Relaxed structures: NbMnP

Films of NbMnP with (010) faces were cut to different thicknesses. Each has the bulk's composition, and bare surfaces. Indices refer to the conventional cell of the ordered crystal (Pnma). The in-plane lattice was held at the bulk's, and all atoms relaxed.

NbMnP (Pnma), spin-polarized, relaxed in PBEsol (GPAW):
{"group": "Pnma", "cell": {"a": 6.09, "b": 3.577, "c": 7.041}, "sites": [["Mn", "4c", 0.142, 0.25, 0.5582], ["Nb", "4c", 0.0267, 0.25, 0.1755], ["P", "4c", 0.2265, 0.75, 0.3737]]}

The (010) surface of NbMnP (Pnma), 3.6 Å film, spin-polarized, relaxed in PBEsol (GPAW):
12
Lattice="7.0402 0 0 0 6.0892 0 0 0 14.7854" pbc="T T F"
P 2.625 1.431 6.239
P 0.895 4.476 6.239
Mn 0.422 2.185 6.693
Mn 3.099 5.229 6.693
Nb 4.73 2.782 6.799
Nb 5.83 5.826 6.799
Nb 1.21 0.263 7.987
Nb 2.31 3.307 7.987
Mn 3.942 0.86 8.092
Mn 6.619 3.904 8.092
P 6.145 1.614 8.547
P 4.415 4.658 8.547

The (010) surface of NbMnP (Pnma), 5.4 Å film, spin-polarized, relaxed in PBEsol (GPAW):
18
Lattice="7.0402 0 0 0 6.0892 0 0 0 16.5708" pbc="T T F"
P 2.658 1.444 6.443
Mn 0.41 2.208 6.406
P 0.862 4.489 6.443
Mn 3.11 5.252 6.406
Nb 4.78 2.821 6.685
Nb 5.78 5.866 6.685
Nb 1.317 0.158 8.285
Mn 4.013 0.865 8.285
P 6.263 1.606 8.285
Nb 2.203 3.202 8.285
Mn 6.547 3.91 8.285
P 4.297 4.65 8.285
Nb 4.78 2.821 9.885
Nb 5.78 5.866 9.885
P 2.658 1.444 10.128
P 0.862 4.489 10.128
Mn 0.41 2.208 10.165
Mn 3.11 5.252 10.165

The (010) surface of NbMnP (Pnma), 7.1 Å film, spin-polarized, relaxed in PBEsol (GPAW):
24
Lattice="7.0402 0 0 0 6.0892 0 0 0 18.3563" pbc="T T F"
P 2.669 1.446 6.429
Mn 0.393 2.202 6.431
P 0.851 4.491 6.429
Mn 3.127 5.247 6.431
Nb 4.793 2.881 6.708
Nb 5.767 5.926 6.708
Mn 4.006 0.853 8.248
Mn 6.555 3.897 8.248
Nb 1.263 0.172 8.253
Nb 2.257 3.217 8.253
P 6.216 1.649 8.354
P 4.344 4.694 8.354
P 2.696 1.395 10.002
P 0.824 4.44 10.002
Mn 0.486 2.192 10.108
Nb 4.783 2.872 10.103
Mn 3.034 5.236 10.108
Nb 5.777 5.917 10.103
Nb 1.273 0.164 11.648
Nb 2.247 3.208 11.648
Mn 3.913 0.842 11.925
P 6.19 1.598 11.927
Mn 6.647 3.887 11.925
P 4.371 4.643 11.927
